Computed properties of YGaCu2O2Se2 (P4mm)

YGaCu2O2Se2 was modelled from YScCu2O2Se2 (P4mm) by replacing Sc by Ga.

Method
We optimised the atoms and lattice with plane-wave r2SCAN in VASP, keeping the symmetry. We then ran the hybrid HSE06 (VASP) on the result. For comparison we relaxed it with PBEsol (VASP) and the machine-learned potential MACE-MPA-0.

Computing times, on virtual CPUs of a shared Intel Xeon server
Method | k-points | One run
r2SCAN (VASP) | 10×10×5 | 4.3 min on 4 CPUs
PBEsol (VASP) | 10×10×5 | 5.6 min on 1 CPU
SCAN+rVV10 (VASP) | 10×10×5 | 9.6 min on 2 CPUs
HSE06 (VASP) | 10×10×6 | 86 min on 16 CPUs
MACE-MPA-0 | n/a | under 1 s on 1 CPU
One run is the wall time to compute the 8-atom cell from scratch, at fixed geometry with those k-points, plus any analysis of its bands, orbitals and charges, which differs between methods. HSE06 (VASP) takes its exact exchange from every second k-point along each axis.

A machine-learned potential finds that this structure, once disturbed, distorts and gains at least 119 meV per atom. HSE06 tends to make a metal's bands too wide and its moments too large, so a GGA is often nearer to measurement. The density of states is a broadened average over interpolated bands, and can be 20% or more from the value at the Fermi level itself.

Structure
The crystal is tetragonal (P4mm). Its primitive cell in extended XYZ format, in Å:
8
Lattice="3.765 0 0 0 3.765 0 0 0 8.8281" pbc="T T T"
O 1.882 0 7.588
O 0 1.882 7.588
Ga 1.882 1.882 6.854
Cu 1.882 0 3.276
Cu 0 1.882 3.276
Se 0 0 4.815
Se 1.882 1.882 1.559
Y 0 0 8.819

Properties
Property | r2SCAN | HSE06 | PBEsol | MACE-MPA-0
Formation energy (eV/atom) | −1.433 | n/a | −1.326 | −1.306
Volume per atom (Å³) | 15.64 | n/a | 15.22 | 17.65
Density of states at E_F (states/eV per atom) | 0.26 | 0.13 | 0.27 | n/a

It has no band gap in r2SCAN, and the states at the Fermi level are mainly Cu d and Se p. It has none in HSE06 either.

Stability
At 0 K, MACE-MPA-0 finds it unstable, with imaginary vibration at the zone centre (down to 31i cm⁻¹).